Crystal record: In6Al2N7Sb (Cm)

In6Al2N7Sb was built from In6Al2N7As (Cm; itself made from InN by substitution) by replacing As by Sb.

Method
We optimised the atoms and lattice with plane-wave PBE, keeping the symmetry. For comparison we relaxed it with the machine-learned potential PET-OMat-S.

Computing times, on virtual CPUs of a shared Intel Xeon (Granite Rapids) server
Method | k-points | One run
PBE | 9×6×9 | 4.2 min on 6 CPUs
r2SCAN | 9×6×9 | 5.2 min on 8 CPUs
HSEsol | 5×3×5 | 6.4 min on 6 CPUs
PET-OMat-S | n/a | under 1 s on 1 CPU
One run is the wall time to compute the 16-atom cell from scratch, at fixed geometry with those k-points, plus any analysis of its bands, orbitals and charges, which differs between methods.

The density of states is a broadened average over interpolated bands, and can be 20% or more from the value at the Fermi level itself. The orbitals' densities at the program's own Fermi level add up to more than the PBE density of states. Two such values in three are over 10% too low, and some by half.

Properties
Formation energy (eV/atom): PBE gives 0.014, PET-OMat-S gives −0.071
Volume per atom (Å³): PBE gives 16.49, PET-OMat-S gives 16.43
Bulk modulus (GPa): PET-OMat-S gives 97
Density of states within 0.4 eV of E_F (states/eV per atom): PBE gives 0.10

It has no band gap in PBE.

Stability
At 0 K, PET-OMat-S finds no imaginary vibration in a supercell of 32 atoms.

Structure
data_In6Al2N7Sb
_symmetry_space_group_name_H-M 'Cm'
_symmetry_Int_Tables_number 8
_cell_length_a 25.027
_cell_length_b 3.477
_cell_length_c 6.252
_cell_angle_alpha 90
_cell_angle_beta 104.06
_cell_angle_gamma 90
loop_
_atom_site_label
_atom_site_fract_x
_atom_site_fract_y
_atom_site_fract_z
N1 0.2629 0 0.5878
N2 0.8979 0 0.5591
N3 0.7613 0 0.0939
N4 0.54 0 0.8689
N5 0.166 0 0.8333
N6 0.0466 0 0.4059
N7 0.6627 0 0.3222
Al1 0.243 0 0.9098
Al2 0.7404 0 0.4061
Sb1 0.4156 0 0.0665
In1 0.3564 0 0.6497
In2 0.0002 0 0.6715
In3 0.8499 0 0.2244
In4 0.5285 0 0.2016
In5 0.6317 0 0.9589
In6 0.1369 0 0.4805